Computed properties of InB2AsSb2 (P3m1)

This crystal was derived from InGa2AsSb2 (P3m1; itself made from GaSb by substitution) by replacing Ga by B.

Method
r2SCAN: meta-GGA DFT, gave the structure
PBEsol: plane-wave DFT, relaxed for itself
MACE-MPA-0: machine-learned potential, relaxed for itself

Computing times, on virtual CPUs of a shared AMD EPYC server
Method | k-points | One run
r2SCAN | 10×10×4 | 58 s on 1 CPU
PBEsol | 10×10×4 | 28 s on 1 CPU
r2SCAN+SOC | 10×10×4 | 1.8 min on 6 CPUs
HSE06 | 10×10×4 | 63 s on 6 CPUs
MACE-MPA-0 | n/a | under 1 s on 1 CPU
One run is the wall time to compute the 6-atom cell from scratch, at fixed geometry with those k-points, plus any analysis of its bands, orbitals and charges, which differs between methods.

An atom moved by 1.1 Å as the cell relaxed, so its bonds may not be those that it was built with. The cell's proportions changed by 40% as it relaxed. A machine-learned potential finds that this structure, once disturbed, distorts and gains at least 11 meV per atom. The density of states is a broadened average over interpolated bands, and can be 20% or more from the value at the Fermi level itself.

Properties
Formation energy (eV/atom): r2SCAN gives 0.246, PBEsol gives 0.281, MACE-MPA-0 gives 0.267
Volume per atom (Å³): r2SCAN gives 21.59, PBEsol gives 20.42, MACE-MPA-0 gives 22.03
Bulk modulus (GPa): MACE-MPA-0 gives 42
Density of states at E_F (states/eV per atom): r2SCAN gives 0.26, PBEsol gives 0.31
Shear modulus (GPa): MACE-MPA-0 gives 12
Highest phonon at Γ (cm⁻¹): r2SCAN gives 615, PBEsol gives 616, MACE-MPA-0 gives 491

It has no band gap in r2SCAN. It has none in HSE06 either.

Stability
At 0 K, r2SCAN finds no imaginary vibration at the zone centre, though PBEsol finds almost no stiffness against one strain. In r2SCAN it is unstable against its elements.

Structure
The crystal is trigonal (P3m1). Its primitive cell in POSCAR format:
InB2AsSb2
1.0
1.7239 0 2.9858
-3.4477 0 0
0 -12.5863 0
B As In Sb
2 1 1 2
Direct
0.6667 0.3333 0.3688
0.3333 0.6667 0.6237
0 0 0.3152
0 0 0.0915
0.6667 0.3333 0.5502
0.3333 0.6667 0.8007